Relaxed structures: Cs2ClBr

In strained Cs2ClBr, one Br atom in 8 was replaced by S or Te. All runs used one cell of 32 atoms, in which the atoms and the lattice normal to the strained plane relaxed.

S substituting for Br in Cs2ClBr (P4/mmm), under +1.2% of biaxial strain in the (001) plane, 1 in 8, spin-polarized, relaxed in PBEsol (GPAW):
{"group": "I4/mmm", "cell": {"a": 11.887, "c": 16.573}, "sites": [["Br", "2b", 0, 0, 0.5], ["Br", "4c", 0, 0.5, 0], ["Br", "8h", 0.2476, 0.2476, 0], ["Cl", "4d", 0, 0.5, 0.25], ["Cl", "4e", 0, 0, 0.2528], ["Cl", "8f", 0.25, 0.25, 0.25], ["Cs", "16n", 0, 0.2471, 0.1296], ["Cs", "16n", 0, 0.2512, 0.3707], ["S", "2a", 0, 0, 0]]}

Te substituting for Br in Cs2ClBr (P4/mmm), under +1.2% of biaxial strain in the (001) plane, 1 in 8, spin-polarized, relaxed in PBEsol (GPAW):
{"group": "I4/mmm", "cell": {"a": 11.887, "c": 16.76}, "sites": [["Br", "2b", 0, 0, 0.5], ["Br", "4c", 0, 0.5, 0], ["Br", "8h", 0.248, 0.248, 0], ["Cl", "4d", 0, 0.5, 0.25], ["Cl", "4e", 0, 0, 0.2563], ["Cl", "8f", 0.25, 0.25, 0.25], ["Cs", "16n", 0, 0.2494, 0.3721], ["Cs", "16n", 0, 0.2542, 0.1337], ["Te", "2a", 0, 0, 0]]}
